Relaxed structures: Hf5SiN8

The amount of Al in Hf5SiN8 was varied, by putting it in place of one Hf atom (6-fold site) in cells of 28 and 14 atoms. In each cell the atoms and the lattice relaxed.

Al substituting for Hf (6-fold site) in Hf5SiN8 (F-43m), 10% Al, spin-polarized, relaxed in PBEsol (VASP):
28
Lattice="0 -5.3983 3.1167 -5.0571 1.7406 3.0147 -5.1327 -3.5347 -6.1223" pbc="T T T"
Hf -5.772 -2.647 -4.584
N -6.973 -3.433 -3.065
Hf -8.288 -1.776 -3.076
N -4.656 -1.769 -3.064
Hf -7.674 -5.357 -3.045
Si -3.851 -5.333 -3.004
Hf -2.608 -1.723 -2.985
N -6.99 -0.936 -1.621
N -4.488 -4.483 -1.531
N -9.514 -2.749 -1.516
N -6.973 -6.336 -1.389
Hf -5.759 -2.642 -1.449
N -1.952 -0.041 -0.071
N -9.514 -5.337 -0.022
N -7.067 -3.59 0.015
Hf -3.199 -3.579 0.035
N -4.396 -1.749 -0.036
Si -3.798 -0.023 -0.041
Hf -5.759 -5.333 0.104
N -1.829 -2.769 1.438
N -4.38 0.836 1.449
N -4.396 -4.555 1.584
Al -5.78 -2.691 1.572
N -6.89 -1.081 1.568
N -4.575 -1.901 2.94
N -6.89 -3.5 2.965
Hf -5.682 -0.107 2.958
Hf -5.682 -2.783 4.503

Al substituting for Hf (6-fold site) in Hf5SiN8 (F-43m), 20% Al, spin-polarized, relaxed in PBEsol (VASP):
14
Lattice="0 5.409 -3.1229 0.087 5.2859 2.9098 5.0996 3.606 0" pbc="T T T"
N 0.702 4.416 -1.561
N 3.218 6.267 -1.637
Al 4.468 9.908 -1.577
N 0.517 7.081 -0.227
N 3.351 9.085 -0.227
Hf 1.983 10.725 -0.162
Hf 4.527 12.523 -0.162
N 0.702 1.849 -0.079
N 3.122 3.56 -0.079
Si 1.295 3.578 -0.049
Hf 2.547 7.215 0.006
N 0.7 4.42 1.409
Hf 4.527 9.825 1.396
N 3.351 6.079 1.508
